Relaxed structures: AuIn2

Biaxial strain was applied to AuIn2 in the (111) plane. Positive strain is tensile. The atoms and the rest of the lattice relaxed, so that the only stress is the imposed one.

AuIn2 (Fm-3m), relaxed in RPBE (SIESTA):
{"group": "Fm-3m", "cell": {"a": 6.824}, "sites": [["Au", "4a", 0, 0, 0], ["In", "8c", 0.25, 0.25, 0.25]]}

AuIn2 (Fm-3m), +1% biaxial strain in the (111) plane, relaxed in PBEsol (our DFT code):
{"group": "R-3m", "cell": {"a": 4.674, "c": 11.217}, "sites": [["Au", "3a", 0, 0, 0], ["In", "6c", 0, 0, 0.2518]]}

AuIn2 (Fm-3m), +1% biaxial strain in the (111) plane, relaxed in r2SCAN (our DFT code):
{"group": "R-3m", "cell": {"a": 4.696, "c": 11.259}, "sites": [["Au", "3a", 0, 0, 0], ["In", "6c", 0, 0, 0.252]]}

AuIn2 (Fm-3m), +1% biaxial strain in the (111) plane, relaxed in RPBE (SIESTA):
{"group": "R-3m", "cell": {"a": 4.873, "c": 11.723}, "sites": [["Au", "3a", 0, 0, 0], ["In", "6c", 0, 0, 0.2514]]}

AuIn2 (Fm-3m), +2% biaxial strain in the (111) plane, relaxed in PBEsol (our DFT code):
{"group": "R-3m", "cell": {"a": 4.72, "c": 11.142}, "sites": [["Au", "3a", 0, 0, 0], ["In", "6c", 0, 0, 0.2528]]}

AuIn2 (Fm-3m), +2% biaxial strain in the (111) plane, relaxed in r2SCAN (our DFT code):
{"group": "R-3m", "cell": {"a": 4.743, "c": 11.191}, "sites": [["Au", "3a", 0, 0, 0], ["In", "6c", 0, 0, 0.2529]]}

AuIn2 (Fm-3m), +2% biaxial strain in the (111) plane, relaxed in RPBE (SIESTA):
{"group": "R-3m", "cell": {"a": 4.922, "c": 11.631}, "sites": [["Au", "3a", 0, 0, 0], ["In", "6c", 0, 0, 0.2529]]}

AuIn2 (Fm-3m), +3% biaxial strain in the (111) plane, relaxed in PBEsol (our DFT code):
{"group": "R-3m", "cell": {"a": 4.766, "c": 11.068}, "sites": [["Au", "3a", 0, 0, 0], ["In", "6c", 0, 0, 0.2538]]}

AuIn2 (Fm-3m), +3% biaxial strain in the (111) plane, relaxed in PBE (VASP):
{"group": "R-3m", "cell": {"a": 4.875, "c": 11.338}, "sites": [["Au", "3a", 0, 0, 0], ["In", "6c", 0, 0, 0.2533]]}

AuIn2 (Fm-3m), +3% biaxial strain in the (111) plane, relaxed in r2SCAN (our DFT code):
{"group": "R-3m", "cell": {"a": 4.789, "c": 11.13}, "sites": [["Au", "3a", 0, 0, 0], ["In", "6c", 0, 0, 0.2537]]}

AuIn2 (Fm-3m), +3% biaxial strain in the (111) plane, relaxed in RPBE (SIESTA):
{"group": "R-3m", "cell": {"a": 4.97, "c": 11.53}, "sites": [["Au", "3a", 0, 0, 0], ["In", "6c", 0, 0, 0.2546]]}

AuIn2 (Fm-3m), +3% biaxial strain in the (111) plane, other dimensions held, relaxed in PBEsol (our DFT code):
{"group": "R-3m", "cell": {"a": 4.766, "c": 11.335}, "sites": [["Au", "3a", 0, 0, 0], ["In", "6c", 0, 0, 0.2519]]}

AuIn2 (Fm-3m), +3% biaxial strain in the (111) plane, other dimensions held, relaxed in r2SCAN (our DFT code):
{"group": "R-3m", "cell": {"a": 4.789, "c": 11.389}, "sites": [["Au", "3a", 0, 0, 0], ["In", "6c", 0, 0, 0.252]]}

AuIn2 (Fm-3m), +3% biaxial strain in the (111) plane, other dimensions held, relaxed in RPBE (SIESTA):
{"group": "R-3m", "cell": {"a": 4.97, "c": 11.819}, "sites": [["Au", "3a", 0, 0, 0], ["In", "6c", 0, 0, 0.2521]]}
